Relaxed structures: GaSe

The amount of Ge in GaSe was varied, by putting it in place of one Ga atom (site 1 of 2) in cells of 72, 32 and 8 atoms. In each cell the atoms and the lattice relaxed.

GaSe (P-6m2), relaxed in PBE+D3(BJ):
{"group": "P-6m2", "cell": {"a": 3.773, "c": 15.866}, "sites": [["Ga", "2g", 0, 0, 0.077], ["Ga", "2i", "2/3", "1/3", 0.423], ["Se", "2h", "1/3", "2/3", 0.3489], ["Se", "2i", "2/3", "1/3", 0.1511]]}

Ge substituting for Ga (site 1 of 2) in GaSe (P-6m2), 2.78% Ge, relaxed in PBE+D3(BJ):
{"group": "P3m1", "cell": {"a": 11.349, "c": 15.819}, "sites": [["Ga", "1a", 0, 0, 0.9192], ["Ga", "1b", "1/3", "2/3", 0.0775], ["Ga", "1b", "1/3", "2/3", 0.9227], ["Ga", "1c", "2/3", "1/3", 0.0771], ["Ga", "1c", "2/3", "1/3", 0.9225], ["Ga", "3d", 0.2223, 0.4445, 0.5773], ["Ga", "3d", 0.2223, 0.1111, 0.5774], ["Ga", "3d", 0.2223, 0.4446, 0.4228], ["Ga", "3d", 0.2223, 0.1112, 0.4229], ["Ga", "3d", 0.5555, 0.111, 0.5773], ["Ga", "3d", 0.5556, 0.1111, 0.4229], ["Ga", "6e", 0.0002, 0.334, 0.9223], ["Ga", "6e", 0.0006, 0.3352, 0.0768], ["Ge", "1a", 0, 0, 0.0821], ["Se", "3d", 0.1111, 0.2222, 0.3489], ["Se", "3d", 0.1111, 0.5556, 0.3487], ["Se", "3d", 0.1111, 0.2223, 0.6513], ["Se", "3d", 0.1113, 0.5556, 0.6513], ["Se", "3d", 0.2222, 0.4444, 0.1515], ["Se", "3d", 0.2223, 0.4447, 0.8484], ["Se", "3d", 0.2247, 0.1124, 0.8478], ["Se", "3d", 0.2288, 0.1144, 0.1531], ["Se", "3d", 0.4444, 0.2222, 0.6513], ["Se", "3d", 0.4444, 0.2222, 0.3487], ["Se", "3d", 0.5556, 0.1112, 0.8483], ["Se", "3d", 0.5557, 0.1113, 0.1514]]}

Ge substituting for Ga (site 1 of 2) in GaSe (P-6m2), 6.25% Ge, relaxed in PBE+D3(BJ):
{"group": "P3m1", "cell": {"a": 7.572, "c": 15.878}, "sites": [["Ga", "1a", 0, 0, 0.9211], ["Ga", "1b", "1/3", "2/3", 0.4228], ["Ga", "1b", "1/3", "2/3", 0.5771], ["Ga", "3d", 0.0007, 0.5003, 0.0753], ["Ga", "3d", 0.3323, 0.1662, 0.4235], ["Ga", "3d", 0.3325, 0.1663, 0.5773], ["Ga", "3d", 0.5006, 0.0012, 0.9214], ["Ge", "1a", 0, 0, 0.0842], ["Se", "1b", "1/3", "2/3", 0.1497], ["Se", "1b", "1/3", "2/3", 0.8489], ["Se", "1c", "2/3", "1/3", 0.3506], ["Se", "1c", "2/3", "1/3", 0.6504], ["Se", "3d", 0.1666, 0.3331, 0.3492], ["Se", "3d", 0.1668, 0.3337, 0.6512], ["Se", "3d", 0.3356, 0.1678, 0.8472], ["Se", "3d", 0.3481, 0.174, 0.1533]]}

Ge substituting for Ga (site 1 of 2) in GaSe (P-6m2), 25% Ge, relaxed in PBE+D3(BJ):
8
Lattice="3.8242 0 0 -1.9121 3.3118 0 0 0 15.9438" pbc="T T T"
Ge 0 0 1.28
Se 1.912 1.104 2.487
Se 0 2.208 5.605
Ga 1.912 1.104 6.761
Ga 1.912 1.104 9.208
Se 0 2.208 10.361
Se 1.912 1.104 13.454
Ga 0 0 14.62
